Computed properties of PbMgSSe (P-4m2)

PbMgSSe was derived from CdZnSSe (P-4m2; itself made from CdZnSe2 by substitution) by replacing Zn by Mg, then replacing Cd by Pb.

Method
Our DFT code relaxed the cell in r2SCAN, with our DFT code's soft PAW datasets, plane waves to 500 eV, Gaussian smearing of 0.02 eV. That geometry also served for G0W0@r2SCAN (VASP).

Computing times, on virtual CPUs of a shared Intel Xeon server
Method | k-points | One run
r2SCAN (our DFT code) | 7×7×3 | 2.8 min on 1 CPU
r2SCAN (VASP) | 7×7×3 | not given
MGGAC (VASP) | 7×7×3 | not given
HSE06 (VASP) | 4×4×1 | not given
HISS+SOC (our DFT code) | 4×4×2 | 6.2 min on 8 CPUs
G0W0@r2SCAN (VASP) | 4×4×1 | not given
evGW0@r2SCAN (VASP) | 4×4×1 | not given
One run is the wall time to compute the 8-atom cell from scratch, at fixed geometry with those k-points, plus any analysis of its bands, orbitals and charges, which differs between methods. Semilocal runs correct the energies, forces and stresses of HISS+SOC (our DFT code) for a coarse k-mesh, and a single run's time leaves them out.

A machine-learned potential finds that this structure, once disturbed, distorts and gains at least 88 meV per atom. The G0W0@r2SCAN gap is rough, as its basis and k-mesh aren't fully converged. Spin-orbit coupling is left out of the properties listed below, though the crystal holds Pb. The formation energy's elemental references include the S8 molecule.

Properties
Band gap (eV): r2SCAN gives 1.18, G0W0@r2SCAN gives 1.79
Formation energy (eV/atom): r2SCAN gives −0.946
Volume per atom (Å³): r2SCAN gives 30.50
Harmonic-mean electron mass (m_e): r2SCAN gives 0.482

In r2SCAN the gap is direct; the valence edge is mainly Se p and S p; the conduction edge is mainly Pb p. The self-consistent evGW0@r2SCAN in the program VASP gives a band gap of 1.80 eV. mBJ in the program VASP has no result, as it failed a test of convergence.

Stability
At 0 K, r2SCAN finds it unstable, with imaginary vibration at the zone centre (down to 49i cm⁻¹).

Structure
The crystal is tetragonal (P-4m2). Its primitive cell in JSON:
{"lattice_angstrom": [[4.3431, 0.0, 0.0], [0.0, 4.3431, 0.0], [0.0, 0.0, 12.9375]], "species": ["S", "S", "Mg", "Mg", "Se", "Se", "Pb", "Pb"], "fractional": [[0.0, 0.5, 0.0951], [0.5, 0.0, 0.9049], [0.5, 0.5, 0.0], [0.5, 0.5, 0.5], [0.0, 0.5, 0.6094], [0.5, 0.0, 0.3906], [0.0, 0.0, 0.7632], [0.0, 0.0, 0.2368]]}